Orthorhombic ErCr6Si6 from first principles

The starting structure is that of YFe6Ge6 (Cmcm), with Y replaced by Er, Fe replaced by Cr, and Ge replaced by Si.

Method
VASP relaxed the atoms and the lattice in PBE, with PBE PAW potentials (Si, Cr_pv, Er_3), a 520 eV cutoff, Gaussian smearing of 0.1 eV and 4×4×5 k-points along the computed cell's own vectors. The spins are collinear and spin–orbit coupling is left out, so no moment has an orbital part. An atom's moment is the part within a sphere round it, so the atoms' moments needn't add up to the cell's.

Computing times, on virtual CPUs of a shared Intel Xeon server
Method | k-points | Work | Runs | Total CPU time
PBE (VASP) | 4×4×5 | 1 cell of 26 atoms, relaxed | 4 | 5.2 h
A total includes any relaxation, mostly from another method's geometry, and further runs for band edges, spin states, other properties or references, whose cells and meshes can differ.

The 4f electrons of Er are frozen in the core, as in Er³⁺, so no computed moment includes theirs. By Hund's rules the free ion has 9 μB, from spin and orbit together, and a crystal's field can lower that. The PBE formation energy is against the pure elements, each relaxed by the same method, and has no fitted corrections. In a test on known compounds, such values lay typically 0.05 eV per atom from measured enthalpies, and over 0.18 in one case of ten. It doesn't show whether the crystal is stable against other compounds.

Results
Net spin moment of the 26-atom cell, without the 4f electrons of Er: PBE gives 0.00 μB
Formation energy: PBE gives −0.372 eV/atom
Volume: PBE gives 13.31 Å³ per atom

In PBE the state given has no atom with a moment of 0.1 μB or more, and no gap or one of under 0.1 eV. Its spins started with sizes of 3 μB on Cr. The crystal was first relaxed from a start with parallel spins, and two other patterns of signs were then tried at that geometry. Both ended with much the same moments as the first. An order that wasn't tried may lie lower. The relaxation kept the symmetry of the atoms and their starting spins. Any distortions of under 0.02 Å were then averaged out.

Structure
The crystal is orthorhombic, Cmcm (No. 63), with a = 8.099 Å, b = 17.184 Å, c = 4.974 Å. These and the sites are of the conventional cell, and the computed one has 26 atoms.

Element | Site | Position | Spin moment in PBE, without the 4f electrons of Er (μB)
Si | 4c | 0, 0.0412, 1/4 | 0.00
Si | 4c | 0, 0.5407, 1/4 | 0.00
Si | 4c | 0, 0.2139, 1/4 | 0.00
Si | 4c | 0, 0.7028, 1/4 | 0.00
Si | 8g | 0.1491, 0.3753, 1/4 | 0.00
Cr | 8d | 1/4, 1/4, 0 | 0.00
Cr | 8e | 0.2497, 0, 0 | 0.00
Cr | 8g | 0.2492, 0.1250, 1/4 | 0.00
Er | 4c | 0, 0.1277, 3/4 | 0.00